Hexagonal Mg3FeAl9As5 from first principles

The starting structure is that of Mg3FeAl9Si5 (P-62m), with Si replaced by As.

VASP relaxed the atoms and the lattice in PBE, with PBE PAW potentials (Mg, Al, Fe_pv, As), a 520 eV cutoff, Gaussian smearing of 0.1 eV and 5×5×3 k-points along the computed cell's own vectors. The spins are collinear and spin–orbit coupling is left out, so no moment has an orbital part. An atom's moment is the part within a sphere round it, so the atoms' moments needn't add up to the cell's.

Computing times, on virtual CPUs of a shared Intel Xeon server
Method | k-points | Work | Runs | Total CPU time
PBE (VASP) | 5×5×3 | 1 cell of 18 atoms, relaxed | 5 | 16 min
A total includes any relaxation, mostly from another method's geometry, and further runs for band edges, spin states, other properties or references, whose cells and meshes can differ.

A machine-learned potential finds that the relaxed structure, once disturbed, distorts and gains about 78 meV per atom or more. The PBE formation energy is against the pure elements, each relaxed by the same method, and has no fitted corrections. In a test on known compounds, such values lay typically 0.05 eV per atom from measured enthalpies, and over 0.18 in one case of ten. It doesn't show whether the crystal is stable against other compounds.

The crystal is hexagonal, P-62m (No. 189), with a = 6.768 Å, c = 8.147 Å. These and the sites are of the conventional cell, and the computed one has 18 atoms.

Element | Site | Position | Spin moment in PBE (μB)
Mg | 3g | 0, 0.4067, 1/2 | 0.00
Al | 3f | 0, 0.3789, 0 | 0.00
Al | 6i | 0, 0.7550, 0.2144 | 0.00
Fe | 1a | 0, 0, 0 | 0.00
As | 4h | 1/3, 2/3, 0.2498 | 0.00
As | 1b | 0, 0, 1/2 | 0.00

Net spin moment of the 18-atom cell: PBE gives 0.00 μB
Formation energy: PBE gives −0.180 eV/atom
Volume: PBE gives 17.95 Å³ per atom

In PBE the state given has no atom with a moment of 0.1 μB or more, and no gap or one of under 0.1 eV. Its spins started with sizes of 3 μB on Fe. The crystal was relaxed from a start with parallel spins. No antiparallel start was tried, and one might keep its moments. The relaxation kept the symmetry of the atoms and their starting spins. Any distortions of under 0.02 Å were then averaged out.